Relaxed structures: Sr3Ti2RhO9

In Sr3Ti2RhO9, one Ti atom in 6 was replaced by V, Fe or Bi. All runs used one cell of 45 atoms, in which the atoms and the lattice relaxed.

Sr3Ti2RhO9 (P-3m1), spin-polarized, relaxed in r2SCAN:
{"group": "P-3m1", "cell": {"a": 5.525, "c": 6.774}, "sites": [["O", "3e", 0, 0.5, 0], ["O", "6i", 0.1678, 0.3355, 0.6684], ["Rh", "1b", 0, 0, 0.5], ["Sr", "1a", 0, 0, 0], ["Sr", "2d", "1/3", "2/3", 0.3342], ["Ti", "2d", "1/3", "2/3", 0.8337]]}

Sr3Ti2RhO9 (P-3m1), spin-polarized, relaxed in PBEsol:
{"group": "P-3m1", "cell": {"a": 5.499, "c": 6.741}, "sites": [["O", "3e", 0, 0.5, 0], ["O", "6i", 0.1674, 0.3349, 0.332], ["Rh", "1b", 0, 0, 0.5], ["Sr", "1a", 0, 0, 0], ["Sr", "2d", "1/3", "2/3", 0.6669], ["Ti", "2d", "1/3", "2/3", 0.167]]}

V substituting for Ti in Sr3Ti2RhO9 (P-3m1), 1 in 6, spin-polarized, relaxed in r2SCAN:
{"group": "R3", "cell": {"a": 9.551, "c": 20.278}, "sites": [["O", "9b", 0.0003, 0.4978, 0.2231], ["O", "9b", 0.0005, 0.8346, 0.1102], ["O", "9b", 0.0013, 0.499, 0.89], ["O", "9b", 0.0022, 0.1686, 0.0001], ["O", "9b", 0.1609, 0.1609, 0.4425], ["O", "9b", 0.161, 0.0003, 0.3353], ["O", "9b", 0.1659, 0.1653, 0.7768], ["O", "9b", 0.1663, 0.4979, 0.3333], ["O", "9b", 0.1672, 0.8325, 0.8897], ["Rh", "9b", 0.0013, 0.6673, 0.1664], ["Sr", "3a", 0, 0, 0.222], ["Sr", "3a", 0, 0, 0.5554], ["Sr", "3a", 0, 0, 0.8884], ["Sr", "9b", 0.0001, 0.6674, 0.3334], ["Sr", "9b", 0.0007, 0.3335, 0.7777], ["Ti", "3a", 0, 0, 0.0558], ["Ti", "3a", 0, 0, 0.7228], ["Ti", "9b", 0.0017, 0.3334, 0.6103], ["V", "3a", 0, 0, 0.3889]]}

V substituting for Ti in Sr3Ti2RhO9 (P-3m1), 1 in 6, spin-polarized, relaxed in PBEsol:
{"group": "R3", "cell": {"a": 9.503, "c": 20.174}, "sites": [["O", "9b", 0.0001, 0.8386, 0.1094], ["O", "9b", 0.0004, 0.498, 0.8897], ["O", "9b", 0.0006, 0.8341, 0.7769], ["O", "9b", 0.0012, 0.4992, 0.5564], ["O", "9b", 0.0024, 0.1686, 0.6667], ["O", "9b", 0.1616, 0.0005, 0.0017], ["O", "9b", 0.1662, 0.8315, 0.5561], ["O", "9b", 0.1664, 0.4979, 0], ["O", "9b", 0.1665, 0.1655, 0.4436], ["Rh", "9b", 0.0018, 0.667, 0.833], ["Sr", "3a", 0, 0, 0.2228], ["Sr", "3a", 0, 0, 0.5555], ["Sr", "3a", 0, 0, 0.8889], ["Sr", "9b", 0.0001, 0.667, 0.9999], ["Sr", "9b", 0.0014, 0.3335, 0.4443], ["Ti", "3a", 0, 0, 0.3898], ["Ti", "3a", 0, 0, 0.7228], ["Ti", "9b", 0.0009, 0.3335, 0.2771], ["V", "3a", 0, 0, 0.0561]]}

Fe substituting for Ti in Sr3Ti2RhO9 (P-3m1), 1 in 6, spin-polarized, relaxed in r2SCAN (doubtful: the run may have ended in a false, metastable or unconverged electronic or spin state):
{"group": "R3", "cell": {"a": 9.539, "c": 20.249}, "sites": [["Fe", "3a", 0, 0, 0.0551], ["O", "9b", 0.001, 0.8343, 0.7766], ["O", "9b", 0.0018, 0.4987, 0.5566], ["O", "9b", 0.0021, 0.8417, 0.1092], ["O", "9b", 0.0033, 0.1691, 0.6665], ["O", "9b", 0.16, 0.0016, 0.0022], ["O", "9b", 0.1634, 0.3333, 0.2235], ["O", "9b", 0.1656, 0.831, 0.5558], ["O", "9b", 0.166, 0.165, 0.4434], ["O", "9b", 0.1662, 0.497, 0.0001], ["Rh", "9b", 0.0017, 0.6672, 0.8329], ["Sr", "3a", 0, 0, 0.2207], ["Sr", "3a", 0, 0, 0.5554], ["Sr", "3a", 0, 0, 0.89], ["Sr", "9b", 0.0001, 0.6704, 0.0006], ["Sr", "9b", 0.0019, 0.3345, 0.7774], ["Ti", "3a", 0, 0, 0.39], ["Ti", "3a", 0, 0, 0.7228], ["Ti", "9b", 0.0008, 0.3366, 0.944]]}

Bi substituting for Ti in Sr3Ti2RhO9 (P-3m1), 1 in 6, spin-polarized, relaxed in r2SCAN:
{"group": "R3", "cell": {"a": 9.661, "c": 20.482}, "sites": [["Bi", "3a", 0, 0, 0.3891], ["O", "9b", 0.0083, 0.8377, 0.1102], ["O", "9b", 0.0097, 0.8409, 0.7777], ["O", "9b", 0.0387, 0.8516, 0.4483], ["O", "9b", 0.1624, 0.3384, 0.8884], ["O", "9b", 0.1667, 0.0009, 0.6666], ["O", "9b", 0.1675, 0.4849, 0.9992], ["O", "9b", 0.1679, 0.006, 0], ["O", "9b", 0.1685, 0.8254, 0.5589], ["O", "9b", 0.1688, 0.3392, 0.2235], ["Rh", "9b", 0.0005, 0.6629, 0.501], ["Sr", "3a", 0, 0, 0.2171], ["Sr", "3a", 0, 0, 0.557], ["Sr", "3a", 0, 0, 0.8877], ["Sr", "9b", 0.0008, 0.6611, 0.3324], ["Sr", "9b", 0.0126, 0.335, 0.7769], ["Ti", "3a", 0, 0, 0.0526], ["Ti", "3a", 0, 0, 0.7224], ["Ti", "9b", 0.0006, 0.3391, 0.2748]]}

Bi substituting for Ti in Sr3Ti2RhO9 (P-3m1), 1 in 6, spin-polarized, relaxed in PBEsol:
{"group": "R3", "cell": {"a": 9.621, "c": 20.394}, "sites": [["Bi", "3a", 0, 0, 0.0564], ["O", "9b", 0.0104, 0.8408, 0.4444], ["O", "9b", 0.0109, 0.8381, 0.7764], ["O", "9b", 0.0471, 0.8561, 0.1173], ["O", "9b", 0.1635, 0.3405, 0.5541], ["O", "9b", 0.1671, 0.0014, 0.3332], ["O", "9b", 0.168, 0.0067, 0.6664], ["O", "9b", 0.1681, 0.4818, 0.6658], ["O", "9b", 0.1682, 0.8224, 0.2263], ["O", "9b", 0.1699, 0.3406, 0.89], ["Rh", "9b", 0.0008, 0.6638, 0.1676], ["Sr", "3a", 0, 0, 0.2242], ["Sr", "3a", 0, 0, 0.5546], ["Sr", "3a", 0, 0, 0.8837], ["Sr", "9b", 0.0008, 0.6602, 0.9988], ["Sr", "9b", 0.0162, 0.336, 0.4428], ["Ti", "3a", 0, 0, 0.3894], ["Ti", "3a", 0, 0, 0.7193], ["Ti", "9b", 0.0008, 0.3393, 0.9412]]}
